Crystal record: Ti4Si3Ge (Cmmm)

The starting structure is that of TiSi (Cmmm), with 1/4 of the Si replaced by Ge in one ordered arrangement.

Structure relaxed by LDA in the program Quantum ESPRESSO. Also run on that structure: MS2 (GPAW). Relaxed separately: the machine-learned potential PET-OMAD-S and PBE (GPAW).

Computing times, on virtual CPUs of a shared server
Method | k-points | One run
LDA (Quantum ESPRESSO) | 7×7×10 | not given
PBE (GPAW) | 7×7×10 | 2.7 min on 4 CPUs
MS2 (GPAW) | 7×7×10 | 4.3 min on 8 CPUs
PET-OMAD-S | n/a | under 1 s on 1 CPU
One run is the wall time to compute the 8-atom cell from scratch, at fixed geometry with those k-points, plus any analysis of its bands, orbitals and charges, which differs between methods.

The density of states is a broadened average over interpolated bands, and can be 20% or more from the value at the Fermi level itself.

Method | Formation energy (eV/atom) | Bulk modulus (GPa) | Density of states within 0.4 eV of E_F (states/eV per atom)
LDA | −0.603 | n/a | 0.60
PET-OMAD-S | −0.597 | 126 | n/a
MS2 | n/a | n/a | 0.54
PBE | −0.501 | n/a | 0.65

At 0 K, PET-OMAD-S finds it unstable, with imaginary vibration in a supercell of 64 atoms (down to 28i cm⁻¹).

The crystal is orthorhombic (Cmmm). Its primitive cell in extended XYZ format, in Å:
8
Lattice="3.5938 -4.1996 0 3.5938 4.1996 0 0 0 3.7425" pbc="T T T"
Si 1.797 -2.1 1.871
Si 0 0 1.871
Si 1.797 2.1 1.871
Ti 3.594 -2.087 0
Ti 5.444 0 0
Ti 1.743 0 0
Ti 3.594 2.087 0
Ge 3.594 0 1.871